Ti6Zn2C (Fm-3m)

This crystal was modelled from V6Al2C (Immm) by replacing V by Ti, then replacing Al by Zn.

The geometry is from r2SCAN (VASP, 520 eV cutoff) under symmetry constraints. Values from PBEsol (VASP) and the machine-learned potential MACE-MPA-0 follow a separate relaxation.

Computing times, on virtual CPUs of a shared AMD EPYC server
Method | k-points | One run
r2SCAN (VASP) | 8×8×8 | not given
r2SCAN (GPAW) | 8×8×8 | 3.4 min on 8 CPUs
PBEsol (VASP) | 8×8×8 | not given
MACE-MPA-0 | n/a | under 1 s on 1 CPU
PBEsol+DMFT (w2dynamics) | 10×10×10 | not given
One run is the wall time to compute the 9-atom cell from scratch, at fixed geometry with those k-points, plus any analysis of its bands, orbitals and charges, which differs between methods. DMFT's k-points and times are for primitive cells, which can have fewer atoms, and one run covers its bands and all the iterations of its loop.

The formation energy's elemental references include diamond-cubic C. The density of states is a broadened average over interpolated bands, and can be 20% or more from the value at the Fermi level itself.

Method | Formation energy (eV/atom) | Volume per atom (Å³) | Bulk modulus (GPa) | Density of states at E_F (states/eV per atom)
r2SCAN | −0.321 | 15.15 | n/a | 1.46
PBEsol | −0.302 | 14.73 | n/a | 1.38
MACE-MPA-0 | −0.318 | 15.04 | 115 | n/a

It has no band gap in r2SCAN, and the states at the Fermi level are mainly Ti d. Dynamical mean-field theory (PBEsol+DMFT in w2dynamics; U = 3.7 eV and J = 0.57 eV on Ti d) describes the paramagnet at 600 K. Such results depend on U and J. The paramagnet is a Fermi liquid. It has a mass enhancement of 1.3 and no large unscreened d moment.

At 0 K, MACE-MPA-0 finds no imaginary vibration in a supercell of 72 atoms.

The crystal is cubic (Fm-3m). Its primitive cell in JSON:
{"lattice_angstrom": [[-2.8888, 2.8888, 4.0854], [2.8888, -2.8888, 4.0854], [2.8888, 2.8888, -4.0854]], "species": ["C", "Zn", "Zn", "Ti", "Ti", "Ti", "Ti", "Ti", "Ti"], "fractional": [[0.0, 0.0, 0.0], [0.25, 0.75, 0.5], [0.75, 0.25, 0.5], [0.2532, 0.2532, 0.0], [0.7468, 0.7468, 0.0], [0.2532, 0.2532, 0.5064], [0.7468, 0.7468, 0.4936], [0.7468, 0.2532, 0.0], [0.2532, 0.7468, 0.0]]}